Relaxed structures: MoReS3Te

One point defect at a time was put into MoReS3Te: Te vacancy; Te interstitial; Re interstitial. The perfect cell has 24 atoms. Its lattice was held, and the atoms relaxed.

MoReS3Te (P3m1), relaxed in PBE+D3(BJ) (VASP):
{"group": "P3m1", "cell": {"a": 3.175, "c": 12.701}, "sites": [["Mo", "1c", "2/3", "1/3", 0.2573], ["Re", "1b", "1/3", "2/3", 0.726], ["S", "1b", "1/3", "2/3", 0.1344], ["S", "1b", "1/3", "2/3", 0.3799], ["S", "1c", "2/3", "1/3", 0.6098], ["Te", "1c", "2/3", "1/3", 0.8926]]}

A neutral Te vacancy in MoReS3Te (P3m1), 24-atom cell, relaxed in PBE+D3(BJ) (VASP):
{"group": "P3m1", "cell": {"a": 6.35, "c": 12.701}, "sites": [["Mo", "1a", 0, 0, 0.7439], ["Mo", "3d", 0.0003, 0.5001, 0.7448], ["Re", "1c", "2/3", "1/3", 0.2737], ["Re", "3d", 0.162, 0.3241, 0.2694], ["S", "1a", 0, 0, 0.3886], ["S", "1c", "2/3", "1/3", 0.6218], ["S", "1c", "2/3", "1/3", 0.8668], ["S", "3d", 0.0045, 0.5023, 0.3848], ["S", "3d", 0.166, 0.3321, 0.8676], ["S", "3d", 0.1669, 0.3338, 0.6217], ["Te", "3d", 0.0028, 0.5014, 0.111]]}

A neutral Te interstitial in MoReS3Te (P3m1), 24-atom cell, relaxed in PBE+D3(BJ) (VASP):
25
Lattice="6.3496 0 0 -3.1748 5.4989 0 0 0 12.7013" pbc="T T T"
Te 0.677 2.221 1.412
Te 2.288 5.011 1.412
Te 3.954 2.19 1.568
Te -0.885 4.984 2.143
Re 2.185 1.599 3.644
Re 3.581 4.017 3.644
Re 5.641 1.216 3.701
Re 0.916 3.944 3.673
S -0.92 5.003 4.927
S 3.948 2.193 5.07
S 0.669 2.26 5.271
S 2.251 4.999 5.271
S 0.716 0.393 7.508
S 3.833 0.398 7.504
S -0.904 3.19 7.504
S 2.289 3.151 7.589
Mo 5.451 1.325 8.981
Mo 2.277 1.299 9.075
Mo 0.676 4.082 9.064
Mo 3.887 4.087 9.075
S 0.636 0.439 10.587
S 3.92 0.433 10.579
S -0.891 3.097 10.579
Te 2.287 3.152 11.048
S -0.862 4.97 12.581

A neutral Re interstitial in MoReS3Te (P3m1), 24-atom cell, relaxed in PBE+D3(BJ) (VASP):
25
Lattice="6.3496 0 0 -3.1748 5.4989 0 0 0 12.7013" pbc="T T T"
Te 1.036 2.368 0.169
Te -0.746 4.993 1.438
Te 3.721 2.275 1.471
Te 2.468 5.2 1.657
Re -0.073 2.548 2.402
Re 2.353 1.278 3.665
Re 3.862 3.859 3.726
Re 1.001 4.279 3.744
Re 5.124 1.208 4.037
S 0.68 2.263 5.028
S -0.849 4.911 5.066
S 3.657 2.227 5.388
S 2.504 4.93 5.406
S -0.72 3.171 7.649
S 4.009 0.429 7.7
S 0.868 0.486 7.658
S 2.379 3.184 7.702
Mo -2.314 4.114 9.131
Mo -0.742 1.352 9.219
Mo 2.441 1.358 9.244
Mo 0.832 4.114 9.244
S 0.84 0.388 10.739
S 2.509 3.247 10.712
S 4.029 0.444 10.816
S -0.771 3.194 10.766
